Crystal record: Sr2NiGaO5 (Ima2)

The starting structure is that of Sr2MnGaO5 (Ima2), with Mn replaced by Ni.

VASP relaxed the atoms and the lattice in PBE+U, with PBE PAW potentials (O, Ni_pv, Ga_d, Sr_sv), a 520 eV cutoff, Gaussian smearing of 0.05 eV, U = 6.2 eV on Ni d and 4×4×4 k-points along the computed cell's own vectors. r2SCAN was run once at that geometry, with no U, from the same starting spins. The spins are collinear and spin–orbit coupling is left out, so no moment has an orbital part. An atom's moment is the part within a sphere round it, so the atoms' moments needn't add up to the cell's. In a test, such moments on V to Ni lay typically 0.2 to 0.4 μB from measured ordered moments. In a test, a search of spin orders like the one below ended with antiparallel spins for three in four known antiferromagnets, and with parallel ones for seven in eight ferromagnets.

Computing times, on virtual CPUs of a shared Intel Xeon server
Method | k-points | Work | Runs | Total CPU time
PBE+U (VASP) | 4×4×4 | 1 cell of 18 atoms, relaxed | 10 | 5.9 h
r2SCAN (VASP) | 4×4×4 | 1 cell of 18 atoms, fixed geometry | 1 | 41 min
A total includes any relaxation, mostly from another method's geometry, and further runs for band edges, spin states, other properties or references, whose cells and meshes can differ.

In a metal, r2SCAN tends to overstate moments. The PBE+U formation energy is against the pure elements, each relaxed by the same method but with no U on Ni. It includes the fitted corrections of Wang et al. (2021) that the Materials Project uses: −0.687 eV for each O and −2.541 eV for each Ni. In a test on known compounds, such values lay typically 0.05 eV per atom from measured enthalpies, and over 0.18 in one case of ten. It doesn't show whether the crystal is stable against other compounds.

The crystal is orthorhombic, Ima2 (No. 46), with a = 15.783 Å, b = 5.822 Å, c = 5.398 Å. These and the sites are of the conventional cell, and the computed one has 18 atoms.

Element | Site | Position | Spin moment in PBE+U (μB) | Spin moment in r2SCAN (μB)
O | 8c | 0.1444, 0.5571, 0.4753 | −0.02 | 0.02
O | 8c | 0.0101, 0.2470, 0.2459 | −0.25 | −0.15
O | 4b | 1/4, 0.1338, 0.3814 | 0.00 | 0.00
Ni | 4a | 0, 0, 0.9930 | 1.61 | 1.25
Ga | 4b | 1/4, 0.0733, 0.0336 | 0.01 | 0.01
Sr | 8c | 0.6105, 0.0241, 0.4983 | 0.00 | 0.00

Net spin moment of the 18-atom cell: PBE+U gives 2.00 μB, r2SCAN gives 2.01 μB
Formation energy: PBE+U gives −2.360 eV/atom
Volume: PBE+U gives 13.78 Å³ per atom

In PBE+U the state given has parallel spins, and no gap or one of under 0.1 eV. Its spins started with sizes of 1 μB on Ni. The crystal was first relaxed from a start with parallel spins, and one other pattern of signs was then tried at that geometry. The first state is the one given. The other had antiparallel spins that cancel, and lay 241 meV per atom of Ni above it. An order that wasn't tried may lie lower. The relaxation kept the symmetry of the atoms and their starting spins. Any distortions of under 0.02 Å were then averaged out.